Relaxed structures: Nb2VAu

The amount of Ta in Nb2VAu was varied, by putting it in place of one Nb atom in cells of 32, 16 and 8 atoms. In each cell the atoms and the lattice relaxed.

Nb2VAu (P4/mmm), relaxed in PBEsol (our DFT code):
{"group": "P4/mmm", "cell": {"a": 3.218, "c": 6.307}, "sites": [["Au", "1d", 0.5, 0.5, 0.5], ["Nb", "2g", 0, 0, 0.2257], ["V", "1c", 0.5, 0.5, 0]]}

Nb2VAu (P4/mmm), relaxed in WC (GPAW):
{"group": "P4/mmm", "cell": {"a": 3.225, "c": 6.332}, "sites": [["Au", "1d", 0.5, 0.5, 0.5], ["Nb", "2g", 0, 0, 0.2256], ["V", "1c", 0.5, 0.5, 0]]}

Nb2VAu (P4/mmm), relaxed in MS-PBEl (VASP):
{"group": "P4/mmm", "cell": {"a": 3.253, "c": 6.266}, "sites": [["Au", "1d", 0.5, 0.5, 0.5], ["Nb", "2g", 0, 0, 0.2284], ["V", "1c", 0.5, 0.5, 0]]}

Nb2VAu (P4/mmm), relaxed in HSE06 (our DFT code):
{"group": "P4/mmm", "cell": {"a": 3.227, "c": 6.371}, "sites": [["Au", "1d", 0.5, 0.5, 0.5], ["Nb", "2g", 0, 0, 0.2224], ["V", "1c", 0.5, 0.5, 0]]}

Ta substituting for Nb in Nb2VAu (P4/mmm), 6.25% Ta, relaxed in r2SCAN (our DFT code):
{"group": "I4mm", "cell": {"a": 9.159, "c": 12.753}, "sites": [["Au", "8d", 0, 0.2487, 0.7501], ["Au", "8d", 0, 0.2498, 0.2503], ["Nb", "2a", 0, 0, 0.1118], ["Nb", "2a", 0, 0, 0.3876], ["Nb", "2a", 0, 0, 0.6115], ["Nb", "4b", 0, 0.5, 0.1129], ["Nb", "4b", 0, 0.5, 0.3878], ["Nb", "8c", 0.2493, 0.2493, 0.8877], ["Nb", "8c", 0.2499, 0.2499, 0.1124], ["Ta", "2a", 0, 0, 0.8865], ["V", "8d", 0, 0.2497, 0.9999], ["V", "8d", 0, 0.2503, 0.4999]]}

Ta substituting for Nb in Nb2VAu (P4/mmm), 6.25% Ta, relaxed in PBEsol (our DFT code):
{"group": "I4mm", "cell": {"a": 9.096, "c": 12.628}, "sites": [["Au", "8d", 0, 0.2492, 0.7501], ["Au", "8d", 0, 0.2499, 0.2501], ["Nb", "2a", 0, 0, 0.1122], ["Nb", "2a", 0, 0, 0.3873], ["Nb", "2a", 0, 0, 0.612], ["Nb", "4b", 0, 0.5, 0.1132], ["Nb", "4b", 0, 0.5, 0.3875], ["Nb", "8c", 0.2495, 0.2495, 0.8874], ["Nb", "8c", 0.25, 0.25, 0.6127], ["Ta", "2a", 0, 0, 0.8861], ["V", "8d", 0, 0.2498, 0.9999], ["V", "8d", 0, 0.2503, 0.5]]}

Ta substituting for Nb in Nb2VAu (P4/mmm), 6.25% Ta, relaxed in HSE06 (our DFT code):
{"group": "I4mm", "cell": {"a": 9.11, "c": 12.791}, "sites": [["Au", "8d", 0, 0.2492, 0.75], ["Au", "8d", 0, 0.25, 0.2503], ["Nb", "2a", 0, 0, 0.1108], ["Nb", "2a", 0, 0, 0.3888], ["Nb", "2a", 0, 0, 0.6104], ["Nb", "4b", 0, 0.5, 0.1117], ["Nb", "4b", 0, 0.5, 0.3892], ["Nb", "8c", 0.2494, 0.2494, 0.8889], ["Nb", "8c", 0.2499, 0.2499, 0.1112], ["Ta", "2a", 0, 0, 0.8874], ["V", "8d", 0, 0.2499, 0.9999], ["V", "8d", 0, 0.2503, 0.5]]}

Ta substituting for Nb in Nb2VAu (P4/mmm), 12.5% Ta, relaxed in r2SCAN (our DFT code):
{"group": "I4mm", "cell": {"a": 6.491, "c": 12.684}, "sites": [["Au", "8c", 0.2391, 0.2391, 0.2497], ["Nb", "2a", 0, 0, 0.3935], ["Nb", "2a", 0, 0, 0.6191], ["Nb", "2a", 0, 0, 0.8813], ["Nb", "4b", 0, 0.5, 0.113], ["Nb", "4b", 0, 0.5, 0.3867], ["Ta", "2a", 0, 0, 0.1077], ["V", "8c", 0.2499, 0.2499, 0.0001]]}

Ta substituting for Nb in Nb2VAu (P4/mmm), 12.5% Ta, relaxed in PBEsol (our DFT code):
{"group": "I4mm", "cell": {"a": 6.448, "c": 12.557}, "sites": [["Au", "8c", 0.2383, 0.2383, 0.2498], ["Nb", "2a", 0, 0, 0.3943], ["Nb", "2a", 0, 0, 0.6206], ["Nb", "2a", 0, 0, 0.8798], ["Nb", "4b", 0, 0.5, 0.1134], ["Nb", "4b", 0, 0.5, 0.3862], ["Ta", "2a", 0, 0, 0.107], ["V", "8c", 0.2499, 0.2499, 0.5]]}

Ta substituting for Nb in Nb2VAu (P4/mmm), 12.5% Ta, relaxed in HSE06 (our DFT code):
{"group": "I4mm", "cell": {"a": 6.447, "c": 12.767}, "sites": [["Au", "8c", 0.2439, 0.2439, 0.2498], ["Nb", "2a", 0, 0, 0.3914], ["Nb", "2a", 0, 0, 0.6139], ["Nb", "2a", 0, 0, 0.8861], ["Nb", "4b", 0, 0.5, 0.1112], ["Nb", "4b", 0, 0.5, 0.3886], ["Ta", "2a", 0, 0, 0.1097], ["V", "8c", 0.2499, 0.2499, 0.5]]}

Ta substituting for Nb in Nb2VAu (P4/mmm), 25% Ta, relaxed in r2SCAN (our DFT code):
8
Lattice="-3.2411 3.2411 0 -3.2411 -3.2411 0 3.2411 0 6.3581" pbc="T T T"
V -1.621 -1.621 0.005
V -1.621 1.621 0.005
Nb -3.241 0 1.426
Ta 0 0 1.443
Au -1.621 -1.621 3.169
Au -1.621 1.621 3.169
Nb -3.241 0 4.931
Nb 0 0 4.926

Ta substituting for Nb in Nb2VAu (P4/mmm), 25% Ta, relaxed in PBEsol (our DFT code):
8
Lattice="-3.2179 3.2179 0 -3.2179 -3.2179 0 3.2179 0 6.3053" pbc="T T T"
V -1.609 -1.609 0.003
V -1.609 1.609 0.003
Nb -3.218 0 1.417
Ta 0 0 1.434
Au -1.609 -1.609 3.146
Au -1.609 1.609 3.146
Nb -3.218 0 4.885
Nb 0 0 4.883

Ta substituting for Nb in Nb2VAu (P4/mmm), 25% Ta, relaxed in WC (GPAW):
8
Lattice="-3.2233 3.2233 0 -3.2233 -3.2233 0 3.2233 0 6.3411" pbc="T T T"
V -1.612 -1.612 0.001
V -1.612 1.612 0.001
Nb -3.223 0 1.426
Ta 0 0 1.441
Au -1.612 -1.612 3.165
Au -1.612 1.612 3.165
Nb -3.223 0 4.913
Nb 0 0 4.91

Ta substituting for Nb in Nb2VAu (P4/mmm), 25% Ta, relaxed in MS-PBEl (VASP):
8
Lattice="-3.2519 3.2519 0 -3.2519 -3.2519 0 3.2519 0 6.2569" pbc="T T T"
V -1.626 -1.626 0.004
V -1.626 1.626 0.004
Nb -3.252 0 1.425
Ta 0 0 1.436
Au -1.626 -1.626 3.121
Au -1.626 1.626 3.121
Nb -3.252 0 4.833
Nb 0 0 4.827

Ta substituting for Nb in Nb2VAu (P4/mmm), 25% Ta, relaxed in HSE06 (our DFT code):
8
Lattice="-3.2239 3.2239 0 -3.2239 -3.2239 0 3.2239 0 6.3864" pbc="T T T"
V -1.612 -1.612 0.002
V -1.612 1.612 0.002
Nb -3.224 0 1.414
Ta 0 0 1.435
Au -1.612 -1.612 3.186
Au -1.612 1.612 3.186
Nb -3.224 0 4.964
Nb 0 0 4.968
